Relaxed structures: U3Au3Sn4

One point defect at a time was put into U3Au3Sn4: Sn vacancy; Au-on-Sn antisite. The perfect cell has 40 atoms. In each cell the atoms and the lattice relaxed.

U3Au3Sn4 (I-43d), spin-polarized, not the ground state, relaxed in PBEsol:
{"group": "I-43d", "cell": {"a": 9.735}, "sites": [["Au", "12a", 0, 0.25, 0.375], ["Sn", "16c", 0.0944, 0.4056, 0.5944], ["U", "12b", 0, 0.25, 0.875]]}

U3Au3Sn4 (I-43d), spin-polarized, not the ground state, relaxed in LDA:
{"group": "I-43d", "cell": {"a": 9.654}, "sites": [["Au", "12a", 0, 0.25, 0.375], ["Sn", "16c", 0.0943, 0.4057, 0.5943], ["U", "12b", 0, 0.25, 0.875]]}

U3Au3Sn4 (I-43d), spin-polarized, not the ground state, relaxed in r2SCAN (doubtful):
{"group": "I-43d", "cell": {"a": 9.944}, "sites": [["Au", "12a", 0, 0.25, 0.375], ["Sn", "16c", 0.0902, 0.4098, 0.5902], ["U", "12b", 0, 0.25, 0.875]]}

A neutral Sn vacancy in U3Au3Sn4 (I-43d), 40-atom cell, spin-polarized, not the ground state, relaxed in PBEsol:
{"group": "R3", "cell": {"a": 13.725, "c": 16.878}, "sites": [["Au", "9b", 0.1657, 0.7074, 0.2072], ["Au", "9b", 0.1673, 0.4607, 0.9585], ["Au", "9b", 0.1678, 0.7068, 0.7064], ["Au", "9b", 0.1744, 0.4698, 0.4606], ["Sn", "3a", 0, 0, 0.0944], ["Sn", "3a", 0, 0, 0.3481], ["Sn", "3a", 0, 0, 0.5938], ["Sn", "9b", 0.1036, 0.7078, 0.0517], ["Sn", "9b", 0.1053, 0.7046, 0.5504], ["Sn", "9b", 0.1054, 0.3936, 0.8023], ["Sn", "9b", 0.1068, 0.3973, 0.3031], ["U", "9b", 0.0414, 0.8332, 0.2082], ["U", "9b", 0.0419, 0.2134, 0.959], ["U", "9b", 0.0428, 0.8333, 0.7067], ["U", "9b", 0.0431, 0.2133, 0.459]]}

A neutral Sn vacancy in U3Au3Sn4 (I-43d), 40-atom cell, spin-polarized, not the ground state, relaxed in LDA:
{"group": "R3", "cell": {"a": 13.607, "c": 16.722}, "sites": [["Au", "9b", 0.1659, 0.7075, 0.2074], ["Au", "9b", 0.1673, 0.4607, 0.9584], ["Au", "9b", 0.1677, 0.7069, 0.7063], ["Au", "9b", 0.1744, 0.4703, 0.4607], ["Sn", "3a", 0, 0, 0.0941], ["Sn", "3a", 0, 0, 0.3478], ["Sn", "3a", 0, 0, 0.5939], ["Sn", "9b", 0.1036, 0.7077, 0.0517], ["Sn", "9b", 0.105, 0.3939, 0.8021], ["Sn", "9b", 0.1055, 0.7051, 0.5504], ["Sn", "9b", 0.1065, 0.3972, 0.3031], ["U", "9b", 0.0414, 0.8331, 0.2081], ["U", "9b", 0.0414, 0.2133, 0.9589], ["U", "9b", 0.0425, 0.8336, 0.7072], ["U", "9b", 0.0431, 0.213, 0.459]]}

A neutral Au-on-Sn antisite in U3Au3Sn4 (I-43d), 40-atom cell, spin-polarized, not the ground state, relaxed in PBEsol:
{"group": "R3", "cell": {"a": 13.761, "c": 16.844}, "sites": [["Au", "3a", 0, 0, 0.1445], ["Au", "9b", 0.0409, 0.8329, 0.4582], ["Au", "9b", 0.0415, 0.8331, 0.9587], ["Au", "9b", 0.0425, 0.2089, 0.7084], ["Au", "9b", 0.0436, 0.2093, 0.2086], ["Sn", "3a", 0, 0, 0.4051], ["Sn", "3a", 0, 0, 0.6556], ["Sn", "3a", 0, 0, 0.9069], ["Sn", "9b", 0.0398, 0.7695, 0.6148], ["Sn", "9b", 0.04, 0.771, 0.1153], ["Sn", "9b", 0.0409, 0.2706, 0.3654], ["Sn", "9b", 0.0417, 0.2707, 0.8651], ["U", "9b", 0.1658, 0.4584, 0.2085], ["U", "9b", 0.1669, 0.7086, 0.4584], ["U", "9b", 0.168, 0.4593, 0.71], ["U", "9b", 0.1687, 0.7101, 0.958]]}

A neutral Au-on-Sn antisite in U3Au3Sn4 (I-43d), 40-atom cell, spin-polarized, not the ground state, relaxed in LDA:
{"group": "R3", "cell": {"a": 13.644, "c": 16.682}, "sites": [["Au", "3a", 0, 0, 0.145], ["Au", "9b", 0.0416, 0.8333, 0.4577], ["Au", "9b", 0.042, 0.833, 0.9586], ["Au", "9b", 0.0427, 0.2083, 0.2087], ["Au", "9b", 0.0428, 0.2092, 0.7085], ["Sn", "3a", 0, 0, 0.4051], ["Sn", "3a", 0, 0, 0.6559], ["Sn", "3a", 0, 0, 0.9072], ["Sn", "9b", 0.04, 0.7696, 0.6147], ["Sn", "9b", 0.0401, 0.2708, 0.3653], ["Sn", "9b", 0.0409, 0.2705, 0.8654], ["Sn", "9b", 0.0413, 0.7711, 0.1152], ["U", "9b", 0.1664, 0.4585, 0.2085], ["U", "9b", 0.1669, 0.7086, 0.4584], ["U", "9b", 0.1688, 0.7091, 0.9571], ["U", "9b", 0.169, 0.4605, 0.7107]]}
